Relaxed structures: ZrAs

In ZrAs, one As atom in 16 (site 2 of 2) was replaced by Si, Sn or Pb. All runs used one cell of 32 atoms, in which the atoms and the lattice relaxed.

ZrAs (P63/mmc), relaxed in PBE (VASP):
{"group": "P6_3/mmc", "cell": {"a": 3.834, "c": 12.953}, "sites": [["As", "2a", 0, 0, 0], ["As", "2c", "1/3", "2/3", 0.25], ["Zr", "4f", "1/3", "2/3", 0.6165]]}

Si substituting for As (site 2 of 2) in ZrAs (P63/mmc), 1 in 16, relaxed in PBE (VASP):
{"group": "P-6m2", "cell": {"a": 7.661, "c": 12.969}, "sites": [["As", "1e", "2/3", "1/3", 0], ["As", "2h", "1/3", "2/3", 0.2517], ["As", "3j", 0.1669, 0.3337, 0], ["As", "3k", 0.5004, 0.0008, 0.5], ["As", "6n", 0.333, 0.1665, 0.2501], ["Si", "1b", 0, 0, 0.5], ["Zr", "2g", 0, 0, 0.1328], ["Zr", "2i", "2/3", "1/3", 0.3666], ["Zr", "6n", 0.0001, 0.5001, 0.1333], ["Zr", "6n", 0.1649, 0.3298, 0.3679]]}

Sn substituting for As (site 2 of 2) in ZrAs (P63/mmc), 1 in 16, relaxed in PBE (VASP):
{"group": "P-6m2", "cell": {"a": 7.7, "c": 13.005}, "sites": [["As", "1e", "2/3", "1/3", 0], ["As", "2h", "1/3", "2/3", 0.2422], ["As", "3j", 0.1664, 0.3329, 0], ["As", "3k", 0.001, 0.5005, 0.5], ["As", "6n", 0.3318, 0.1659, 0.2508], ["Sn", "1b", 0, 0, 0.5], ["Zr", "2g", 0, 0, 0.1323], ["Zr", "2i", "2/3", "1/3", 0.3662], ["Zr", "6n", 0.1734, 0.3469, 0.3631], ["Zr", "6n", 0.5021, 0.0042, 0.1324]]}

Pb substituting for As (site 2 of 2) in ZrAs (P63/mmc), 1 in 16, relaxed in PBE (VASP):
{"group": "P-6m2", "cell": {"a": 7.709, "c": 13.011}, "sites": [["As", "1e", "2/3", "1/3", 0], ["As", "2h", "1/3", "2/3", 0.2402], ["As", "3j", 0.1663, 0.3326, 0], ["As", "3k", 0.0015, 0.5007, 0.5], ["As", "6n", 0.3316, 0.1658, 0.251], ["Pb", "1b", 0, 0, 0.5], ["Zr", "2g", 0, 0, 0.1323], ["Zr", "2i", "2/3", "1/3", 0.3661], ["Zr", "6n", 0.1752, 0.3504, 0.362], ["Zr", "6n", 0.5025, 0.0051, 0.1322]]}
